Monoclinic Nb8AsN7 from first principles

Nb8AsN7 was modelled from Nb8AsP7 (C2; itself made from NbP by substitution) by replacing P by N.

VASP relaxed the cell in PBE, with PBE PAW potentials (N, As, Nb_sv), a 520 eV cutoff, Gaussian smearing of 0.1 eV. A copy was also relaxed with the machine-learned potential PET-MAD-S 1.6.

Computing times, on virtual CPUs of a shared server
Method | k-points | One run
PBE (VASP) | 6×6×3 | 3.9 min on 4 CPUs
r2SCAN (VASP) | 6×6×3 | 4.9 min on 6 CPUs
PET-MAD-S 1.6 | n/a | under 1 s on 1 CPU
One run is the wall time to compute the 16-atom cell from scratch, at fixed geometry with those k-points, plus any analysis of its bands, orbitals and charges, which differs between methods.

Formation energy (eV/atom): PBE gives −0.887, PET-MAD-S 1.6 gives −1.060
Volume per atom (Å³): PBE gives 11.83, PET-MAD-S 1.6 gives 11.77
Bulk modulus (GPa): PET-MAD-S 1.6 gives 261

It has no band gap in PBE.

At 0 K, PET-MAD-S 1.6 finds no imaginary vibration in a supercell of 64 atoms.

The crystal is monoclinic (C2). Its primitive cell in fractional coordinates:
a, b, c = 5.698, 5.698, 8.457 Å; α, β, γ = 89.51°, 89.51°, 136.42°
N 0.4276 0.097 0.6332
N 0.903 0.5724 0.3668
N 0.412 0.5705 0.2408
N 0.4138 0.0732 0.1198
N 0.9174 0.0826 0
N 0.9268 0.5862 0.8802
N 0.4295 0.588 0.7592
As 0.9082 0.0918 0.5
Nb 0.013 0.5338 0.636
Nb 0.512 0.488 0.5
Nb 0.4662 0.987 0.364
Nb 0.9914 0.9855 0.233
Nb 0.9952 0.4917 0.1233
Nb 0.5 0.5 0
Nb 0.5083 0.0048 0.8767
Nb 0.0145 0.0086 0.767